Relaxed structures: TaSe2

In TaSe2, one Ta atom in 8 (site 2 of 2) was replaced by Ge, As or Gd. All runs used one cell of 24 atoms, in which the atoms and the lattice relaxed.

Ge substituting for Ta (site 2 of 2) in TaSe2 (R3m), 1 in 8, relaxed in rVV10 (our DFT code):
{"group": "R3m", "cell": {"a": 7.138, "c": 37.939}, "sites": [["Ge", "3a", 0, 0, 0.8209], ["Se", "3a", 0, 0, 0.289], ["Se", "3a", 0, 0, 0.4615], ["Se", "3a", 0, 0, 0.5455], ["Se", "3a", 0, 0, 0.7097], ["Se", "9b", 0.0002, 0.5001, 0.2897], ["Se", "9b", 0.0004, 0.5002, 0.5452], ["Se", "9b", 0.1669, 0.3339, 0.0434], ["Se", "9b", 0.181, 0.3619, 0.7879], ["Ta", "3a", 0, 0, 0.9999], ["Ta", "9b", 0.0021, 0.5011, 0.9997], ["Ta", "9b", 0.0212, 0.5106, 0.8371]]}

Ge substituting for Ta (site 2 of 2) in TaSe2 (R3m), 1 in 8, relaxed in r2SCAN+D3(BJ) (VASP):
{"group": "R3m", "cell": {"a": 7.021, "c": 37.834}, "sites": [["Ge", "3a", 0, 0, 0.8195], ["Se", "3a", 0, 0, 0.2897], ["Se", "3a", 0, 0, 0.4624], ["Se", "3a", 0, 0, 0.5455], ["Se", "3a", 0, 0, 0.7092], ["Se", "9b", 0.0041, 0.5021, 0.5445], ["Se", "9b", 0.1667, 0.3333, 0.6236], ["Se", "9b", 0.167, 0.3341, 0.0427], ["Se", "9b", 0.1802, 0.3604, 0.7885], ["Ta", "3a", 0, 0, 0], ["Ta", "9b", 0.0011, 0.5005, 0.9996], ["Ta", "9b", 0.0223, 0.5111, 0.8373]]}

As substituting for Ta (site 2 of 2) in TaSe2 (R3m), 1 in 8, relaxed in rVV10 (our DFT code):
{"group": "R3m", "cell": {"a": 7.112, "c": 38.349}, "sites": [["As", "3a", 0, 0, 0.8172], ["Se", "3a", 0, 0, 0.2893], ["Se", "3a", 0, 0, 0.4629], ["Se", "3a", 0, 0, 0.5465], ["Se", "3a", 0, 0, 0.7093], ["Se", "9b", 0.0019, 0.501, 0.5453], ["Se", "9b", 0.1669, 0.3337, 0.6232], ["Se", "9b", 0.1673, 0.3347, 0.0428], ["Se", "9b", 0.1808, 0.3616, 0.7878], ["Ta", "3a", 0, 0, 0], ["Ta", "9b", 0.0007, 0.5004, 0.9995], ["Ta", "9b", 0.0214, 0.5107, 0.838]]}

As substituting for Ta (site 2 of 2) in TaSe2 (R3m), 1 in 8, relaxed in r2SCAN+D3(BJ) (VASP):
{"group": "R3m", "cell": {"a": 7.008, "c": 38.127}, "sites": [["As", "3a", 0, 0, 0.8175], ["Se", "3a", 0, 0, 0.2899], ["Se", "3a", 0, 0, 0.4633], ["Se", "3a", 0, 0, 0.546], ["Se", "3a", 0, 0, 0.7088], ["Se", "9b", 0.0015, 0.5008, 0.5447], ["Se", "9b", 0.1668, 0.3337, 0.6238], ["Se", "9b", 0.1672, 0.3345, 0.0423], ["Se", "9b", 0.1797, 0.3594, 0.7885], ["Ta", "3a", 0, 0, 0], ["Ta", "9b", 0.0005, 0.5002, 0.9995], ["Ta", "9b", 0.0217, 0.5108, 0.8379]]}

Gd substituting for Ta (site 2 of 2) in TaSe2 (R3m), 1 in 8, spin-polarized, relaxed in rVV10 (our DFT code):
{"group": "R3m", "cell": {"a": 7.176, "c": 38.136}, "sites": [["Gd", "3a", 0, 0, 0.1669], ["Se", "3a", 0, 0, 0.2905], ["Se", "3a", 0, 0, 0.4578], ["Se", "3a", 0, 0, 0.5408], ["Se", "3a", 0, 0, 0.7099], ["Se", "9b", 0.0002, 0.5001, 0.2906], ["Se", "9b", 0.0169, 0.5084, 0.4535], ["Se", "9b", 0.0208, 0.5104, 0.5458], ["Se", "9b", 0.167, 0.3339, 0.0435], ["Ta", "3a", 0, 0, 0.0004], ["Ta", "9b", 0.1667, 0.3334, 0.3337], ["Ta", "9b", 0.1795, 0.3589, 0.4992]]}

Gd substituting for Ta (site 2 of 2) in TaSe2 (R3m), 1 in 8, spin-polarized, relaxed in r2SCAN+D3(BJ) (VASP):
{"group": "R3m", "cell": {"a": 7.084, "c": 37.93}, "sites": [["Gd", "3a", 0, 0, 0.1668], ["Se", "3a", 0, 0, 0.2911], ["Se", "3a", 0, 0, 0.4584], ["Se", "3a", 0, 0, 0.5404], ["Se", "3a", 0, 0, 0.7093], ["Se", "9b", 0.0002, 0.5001, 0.2912], ["Se", "9b", 0.0177, 0.5089, 0.4541], ["Se", "9b", 0.0212, 0.5106, 0.5453], ["Se", "9b", 0.1669, 0.3338, 0.0428], ["Ta", "3a", 0, 0, 0.0003], ["Ta", "9b", 0.1667, 0.3334, 0.3336], ["Ta", "9b", 0.1797, 0.3594, 0.4993]]}
